Relaxed structures: BaLa2Ru

In BaLa2Ru, every Ru atom was replaced by Mn or Ir. Each began in the structure of BaLa2Ru, and the atoms and the lattice relaxed within its symmetry.

BaLa2Ru (R3m), relaxed in PBEsol (our DFT code):
{"group": "R3m", "cell": {"a": 4.157, "c": 29.093}, "sites": [["Ba", "3a", 0, 0, 0.9998], ["La", "3a", 0, 0, 0.2184], ["La", "3a", 0, 0, 0.4521], ["Ru", "3a", 0, 0, 0.8359]]}

BaLa2Ru (R3m), relaxed in LDA (VASP):
{"group": "R3m", "cell": {"a": 4.114, "c": 28.359}, "sites": [["Ba", "3a", 0, 0, 0.9995], ["La", "3a", 0, 0, 0.2196], ["La", "3a", 0, 0, 0.451], ["Ru", "3a", 0, 0, 0.8362]]}

BaLa2Ru (R3m), relaxed in MS-B86bl (VASP):
{"group": "R3m", "cell": {"a": 4.25, "c": 30.281}, "sites": [["Ba", "3a", 0, 0, 0.9999], ["La", "3a", 0, 0, 0.5456], ["La", "3a", 0, 0, 0.7839], ["Ru", "3a", 0, 0, 0.1644]]}

BaLa2Ru (R3m), relaxed in vdW-DF-cx (SIESTA):
{"group": "R3m", "cell": {"a": 4.166, "c": 28.339}, "sites": [["Ba", "3a", 0, 0, 0.0001], ["La", "3a", 0, 0, 0.2205], ["La", "3a", 0, 0, 0.4499], ["Ru", "3a", 0, 0, 0.8358]]}

BaLa2Mn (R3m), spin-polarized, unstable to distortion according to a learned potential, relaxed in LDA (VASP) (doubtful):
{"group": "R3m", "cell": {"a": 4.039, "c": 26.483}, "sites": [["Ba", "3a", 0, 0, 0.0077], ["La", "3a", 0, 0, 0.5493], ["La", "3a", 0, 0, 0.7875], ["Mn", "3a", 0, 0, 0.1492]]}

BaLa2Ir (R3m), relaxed in LDA (VASP):
{"group": "R3m", "cell": {"a": 4.194, "c": 28.771}, "sites": [["Ba", "3a", 0, 0, 0.9998], ["Ir", "3a", 0, 0, 0.8357], ["La", "3a", 0, 0, 0.2193], ["La", "3a", 0, 0, 0.4515]]}

BaLa2Ir (R3m), relaxed in MS-B86bl (VASP):
{"group": "R3m", "cell": {"a": 4.302, "c": 30.716}, "sites": [["Ba", "3a", 0, 0, 0.0001], ["Ir", "3a", 0, 0, 0.1645], ["La", "3a", 0, 0, 0.5449], ["La", "3a", 0, 0, 0.7842]]}

BaLa2Ir (R3m), relaxed in r2SCAN (our DFT code):
{"group": "R3m", "cell": {"a": 4.305, "c": 30.508}, "sites": [["Ba", "3a", 0, 0, 0.0005], ["Ir", "3a", 0, 0, 0.1643], ["La", "3a", 0, 0, 0.5457], ["La", "3a", 0, 0, 0.7832]]}

BaLa2Ir (R3m), relaxed in HSE06 (our DFT code):
{"group": "R3m", "cell": {"a": 4.307, "c": 30.923}, "sites": [["Ba", "3a", 0, 0, 0.9998], ["Ir", "3a", 0, 0, 0.8355], ["La", "3a", 0, 0, 0.2159], ["La", "3a", 0, 0, 0.4551]]}

BaLa2Ir (R3m), relaxed in vdW-DF-cx (SIESTA):
{"group": "R3m", "cell": {"a": 4.211, "c": 28.222}, "sites": [["Ba", "3a", 0, 0, 0.0011], ["Ir", "3a", 0, 0, 0.835], ["La", "3a", 0, 0, 0.2209], ["La", "3a", 0, 0, 0.4493]]}
